Relaxed structures: InSn

In InSn, a fraction x of the Sn atoms was replaced by Pb. Every composition used one cell of 8 atoms with 4 of these sites, and the atoms and the lattice relaxed.

InSn (I-4m2), relaxed in PBEsol:
{"group": "I-4m2", "cell": {"a": 5.803, "c": 3.145}, "sites": [["In", "2a", 0, 0, 0], ["Sn", "2c", 0, 0.5, 0.25]]}

In2SnPb (I-42d), unstable to distortion according to a learned potential, relaxed in PBEsol:
{"group": "I-42d", "cell": {"a": 8.336, "c": 6.371}, "sites": [["In", "8d", 0.2365, 0.25, 0.625], ["Pb", "4a", 0, 0, 0], ["Sn", "4b", 0, 0, 0.5]]}

InPb (I-4m2), relaxed in PBEsol:
{"group": "I-4m2", "cell": {"a": 5.969, "c": 3.226}, "sites": [["In", "2a", 0, 0, 0], ["Pb", "2c", 0, 0.5, 0.25]]}
